Relaxed structures: SrSn4

In SrSn4, one Sn atom in 24 (11-fold site) was replaced by Sb or Pb. All runs used one cell of 30 atoms, in which the atoms and the lattice relaxed.

SrSn4 (C2/c), relaxed in r2SCAN:
{"group": "C2/c", "cell": {"a": 4.66, "b": 17.46, "c": 7.126, "beta": 90.31}, "sites": [["Sn", "4a", 0, 0, 0], ["Sn", "4e", 0, 0.4113, 0.25], ["Sn", "8f", 0.0003, 0.1955, 0.5466], ["Sr", "4e", 0, 0.3879, 0.75]]}

SrSn4 (C2/c), relaxed in PBEsol:
{"group": "C2/c", "cell": {"a": 4.675, "b": 17.122, "c": 6.963, "beta": 90.25}, "sites": [["Sn", "4a", 0, 0, 0], ["Sn", "4e", 0, 0.4094, 0.25], ["Sn", "8f", 0.0003, 0.1954, 0.541], ["Sr", "4e", 0, 0.3892, 0.75]]}

SrSn4 (C2/c), relaxed in HSE06:
{"group": "C2/c", "cell": {"a": 4.68, "b": 17.379, "c": 7.088, "beta": 90.3}, "sites": [["Sn", "4a", 0, 0, 0], ["Sn", "4e", 0, 0.4107, 0.25], ["Sn", "8f", 0.0003, 0.1957, 0.5451], ["Sr", "4e", 0, 0.3879, 0.75]]}

SrSn4 (C2/c), relaxed in HISS:
{"group": "C2/c", "cell": {"a": 4.651, "b": 17.364, "c": 7.084, "beta": 90.31}, "sites": [["Sn", "4a", 0, 0, 0], ["Sn", "4e", 0, 0.4114, 0.25], ["Sn", "8f", 0.0003, 0.196, 0.5466], ["Sr", "4e", 0, 0.3875, 0.75]]}

Sb substituting for Sn (11-fold site) in SrSn4 (C2/c), 1 in 24, relaxed in r2SCAN:
30
Lattice="-4.6351 0 7.1132 -6.9865 -8.7403 -0.0226 6.9865 -8.7403 0.0226" pbc="T T T"
Sn -2.297 -8.767 0.016
Sn 6.951 -8.757 0.027
Sn -2.342 -12.176 0.317
Sn 2.319 -12.159 0.346
Sn 0.012 -3.415 0.331
Sr -4.652 -6.781 1.713
Sr -2.324 -15.521 1.828
Sn -4.632 -10.295 1.769
Sn 0.006 -10.288 1.782
Sr 0.006 -6.767 1.782
Sn -2.343 -1.555 1.773
Sn -2.308 -12.159 3.218
Sn -4.634 -3.436 3.224
Sn -0.001 -3.415 3.233
Sn -6.94 -8.757 3.537
Sn 2.308 -8.767 3.548
Sn -2.319 -8.727 3.562
Sn -4.671 -14.034 3.879
Sn 0.033 -14.046 3.901
Sn -2.327 -5.32 3.887
Sb -2.312 -15.971 5.339
Sr -4.634 -10.707 5.329
Sr 0.01 -10.707 5.348
Sn -4.651 -7.185 5.309
Sr -2.312 -1.927 5.339
Sn 0.027 -7.185 5.369
Sn -4.657 -14.046 6.777
Sn -6.94 -5.294 6.776
Sn -2.297 -5.32 6.791
Sn -2.304 -8.727 7.115

Sb substituting for Sn (11-fold site) in SrSn4 (C2/c), 1 in 24, relaxed in PBEsol:
30
Lattice="-4.6541 0 6.9528 -7.0078 -8.5738 -0.0173 7.0078 -8.5738 0.0173" pbc="T T T"
Sn -2.308 -8.589 0.009
Sn 6.978 -8.584 0.02
Sn -2.345 -11.935 0.271
Sn 2.329 -11.922 0.301
Sn 0.011 -3.345 0.285
Sn -4.655 -10.138 1.731
Sn 0.004 -10.131 1.741
Sr -4.665 -6.676 1.686
Sr 0.004 -6.663 1.741
Sn -2.344 -1.564 1.734
Sr -2.334 -15.25 1.779
Sn -2.32 -11.922 3.181
Sn -4.654 -3.362 3.193
Sn -0.002 -3.345 3.197
Sn -6.969 -8.584 3.462
Sn -2.329 -8.565 3.484
Sn 2.317 -8.59 3.474
Sn -4.678 -13.779 3.757
Sn 0.023 -13.786 3.77
Sn -2.333 -5.225 3.761
Sb -2.323 -15.624 5.217
Sr -4.653 -10.481 5.21
Sr 0.008 -10.481 5.225
Sn -4.664 -7.011 5.198
Sn 0.019 -7.011 5.237
Sr -2.323 -1.869 5.217
Sn -4.668 -13.786 6.665
Sn -6.975 -5.205 6.661
Sn -2.313 -5.225 6.674
Sn -2.316 -8.565 6.951

Sb substituting for Sn (11-fold site) in SrSn4 (C2/c), 1 in 24, relaxed in HSE06:
30
Lattice="-4.6589 0 7.0677 -7.0221 -8.6991 -0.0223 7.0221 -8.6991 0.0223" pbc="T T T"
Sn -2.312 -8.725 0.014
Sn 6.99 -8.718 0.023
Sn -2.35 -12.125 0.298
Sn 2.33 -12.1 0.339
Sn 0.011 -3.402 0.317
Sr -4.678 -6.75 1.704
Sr -2.333 -15.449 1.815
Sn -4.652 -10.264 1.757
Sn 0.006 -10.25 1.771
Sr 0.006 -6.733 1.771
Sn -2.359 -1.565 1.762
Sn -2.319 -12.1 3.203
Sn -4.66 -3.426 3.221
Sn 0 -3.402 3.224
Sn -6.979 -8.718 3.518
Sn -2.331 -8.68 3.544
Sn 2.323 -8.725 3.527
Sn -4.685 -13.966 3.839
Sn 0.024 -13.98 3.87
Sn -2.338 -5.291 3.85
Sb -2.324 -15.889 5.304
Sr -4.657 -10.656 5.295
Sr 0.009 -10.656 5.314
Sn -4.68 -7.133 5.276
Sn 0.032 -7.133 5.333
Sr -2.324 -1.918 5.304
Sn -4.672 -13.98 6.739
Sn -6.985 -5.267 6.748
Sn -2.309 -5.291 6.759
Sn -2.316 -8.68 7.065

Sb substituting for Sn (11-fold site) in SrSn4 (C2/c), 1 in 24, relaxed in HISS:
30
Lattice="-4.6208 0 7.0698 -6.9674 -8.7027 -0.024 6.9674 -8.7027 0.024" pbc="T T T"
Sn -2.294 -8.733 0.015
Sn 6.937 -8.726 0.027
Sn -2.334 -12.136 0.31
Sn 0.011 -3.408 0.33
Sn 2.309 -12.109 0.351
Sr -4.642 -6.746 1.701
Sr -2.313 -15.448 1.818
Sn -4.609 -10.252 1.756
Sn 0.006 -10.24 1.771
Sr 0.006 -6.73 1.771
Sn -2.347 -1.55 1.763
Sn -2.297 -12.109 3.192
Sn -4.621 -3.433 3.208
Sn 0.001 -3.408 3.213
Sn -6.925 -8.726 3.516
Sn -2.312 -8.681 3.545
Sn 2.306 -8.733 3.528
Sn -4.651 -13.963 3.85
Sn 0.026 -13.981 3.885
Sn -2.32 -5.289 3.863
Sb -2.304 -15.912 5.306
Sr -4.619 -10.665 5.295
Sr 0.01 -10.665 5.318
Sn -4.647 -7.149 5.273
Sn 0.038 -7.149 5.34
Sr -2.304 -1.927 5.306
Sn -4.635 -13.981 6.727
Sn -6.925 -5.26 6.739
Sn -2.289 -5.289 6.749
Sn -2.297 -8.681 7.068

Pb substituting for Sn (11-fold site) in SrSn4 (C2/c), 1 in 24, relaxed in r2SCAN:
30
Lattice="-4.657 0 7.1179 -7.0124 -8.7418 -0.018 7.0124 -8.7418 0.018" pbc="T T T"
Sn -2.312 -8.762 0.021
Sn 2.337 -8.752 0.008
Sn -0.023 -0.017 0.042
Sn -2.347 -12.162 0.333
Sn 2.34 -12.174 0.326
Sn 0.004 -3.413 0.331
Sr -2.351 -15.513 1.772
Sn -4.668 -10.282 1.779
Sn 0.004 -10.298 1.782
Sr -4.652 -6.771 1.775
Sr 0.004 -6.779 1.782
Sn -2.336 -1.54 1.768
Sn -2.331 -12.174 3.239
Sn -4.656 -3.42 3.214
Sn 0.005 -3.413 3.233
Sn -6.98 -8.759 3.505
Sn 2.321 -8.762 3.544
Sn -2.328 -8.752 3.557
Sn -4.702 -14.048 3.89
Sn 0.04 -14.045 3.882
Sn -2.323 -5.321 3.893
Pb -2.324 -15.917 5.341
Sr -4.659 -10.702 5.34
Sr 0.011 -10.702 5.343
Sn -4.656 -7.198 5.337
Sn 0.008 -7.198 5.346
Sr -2.324 -1.966 5.341
Sn -4.688 -14.045 6.801
Sn -6.958 -5.306 6.775
Sn -2.325 -5.321 6.79

Pb substituting for Sn (11-fold site) in SrSn4 (C2/c), 1 in 24, relaxed in PBEsol:
30
Lattice="-4.6794 0 6.957 -7.0399 -8.5649 -0.0135 7.0399 -8.5649 0.0135" pbc="T T T"
Sn -2.324 -8.576 0.009
Sn 2.343 -8.578 0.006
Sn -0.019 -0.007 0.023
Sn -2.36 -11.909 0.293
Sn 2.351 -11.928 0.275
Sn 0.006 -3.338 0.287
Sr -2.361 -15.224 1.732
Sn -4.687 -10.108 1.737
Sn 0.003 -10.127 1.742
Sr -4.672 -6.659 1.738
Sr 0.003 -6.666 1.742
Sn -2.346 -1.543 1.732
Sn -2.344 -11.928 3.208
Sn -4.673 -3.344 3.176
Sn 0.001 -3.338 3.196
Sn -7.014 -8.572 3.446
Sn -2.336 -8.578 3.477
Sn 2.331 -8.576 3.474
Sn -4.724 -13.769 3.765
Sn 0.038 -13.765 3.752
Sn -2.334 -5.217 3.766
Pb -2.336 -15.56 5.22
Sr -4.683 -10.468 5.219
Sr 0.01 -10.468 5.221
Sn -4.672 -7.021 5.216
Sn 0 -7.021 5.224
Sr -2.336 -1.909 5.22
Sn -4.71 -13.765 6.688
Sn -6.989 -5.204 6.662
Sn -2.338 -5.217 6.674

Pb substituting for Sn (11-fold site) in SrSn4 (C2/c), 1 in 24, relaxed in HSE06:
30
Lattice="-4.6804 0 7.0786 -7.0468 -8.6978 -0.0173 7.0468 -8.6978 0.0173" pbc="T T T"
Sn -2.323 -8.714 0.016
Sn 2.347 -8.71 0.007
Sn -0.022 -0.013 0.036
Sn -2.359 -12.103 0.322
Sn 2.353 -12.117 0.312
Sn 0.004 -3.398 0.32
Sr -2.364 -15.435 1.761
Sn 0.004 -10.26 1.773
Sn -4.693 -10.241 1.77
Sr -4.674 -6.737 1.767
Sr 0.004 -6.745 1.773
Sn -2.345 -1.543 1.758
Sn -2.344 -12.117 3.233
Sn -4.679 -3.405 3.205
Sn 0.005 -3.398 3.225
Sn -7.016 -8.71 3.492
Sn -2.338 -8.71 3.538
Sn 2.332 -8.714 3.529
Sn 0.04 -13.972 3.848
Sn -4.726 -13.977 3.86
Sn -2.334 -5.291 3.861
Pb -2.336 -15.824 5.312
Sr -4.683 -10.65 5.311
Sr 0.011 -10.65 5.313
Sn -4.675 -7.152 5.308
Sn 0.004 -7.152 5.315
Sr -2.336 -1.957 5.312
Sn -6.993 -5.279 6.747
Sn -4.711 -13.972 6.776
Sn -2.338 -5.291 6.762

Pb substituting for Sn (11-fold site) in SrSn4 (C2/c), 1 in 24, relaxed in HISS:
30
Lattice="-4.6484 0 7.0734 -7.0006 -8.6958 -0.0186 7.0006 -8.6958 0.0186" pbc="T T T"
Sn -2.307 -8.716 0.022
Sn -0.024 -0.018 0.042
Sn -2.341 -12.109 0.328
Sn 2.335 -12.116 0.325
Sn 0.004 -3.403 0.329
Sr -2.348 -15.425 1.76
Sn -4.661 -10.229 1.769
Sn 0.005 -10.244 1.771
Sr -4.643 -6.729 1.764
Sr 0.005 -6.736 1.771
Sn -2.33 -1.534 1.755
Sn -2.326 -12.116 3.218
Sn -4.65 -3.413 3.196
Sn 0.006 -3.403 3.214
Sn -6.967 -8.713 3.482
Sn -2.323 -8.705 3.538
Sn 2.316 -8.716 3.521
Sn -4.692 -13.967 3.866
Sn 0.037 -13.963 3.857
Sn -2.318 -5.283 3.87
Pb -2.32 -15.833 5.308
Sr -4.65 -10.652 5.306
Sr 0.011 -10.652 5.31
Sn -4.647 -7.16 5.305
Sn 0.008 -7.16 5.311
Sr -2.32 -1.959 5.308
Sn -6.948 -5.271 6.731
Sn -2.321 -5.283 6.747
Sn -4.677 -13.963 6.759
Sn -2.316 -8.705 7.079
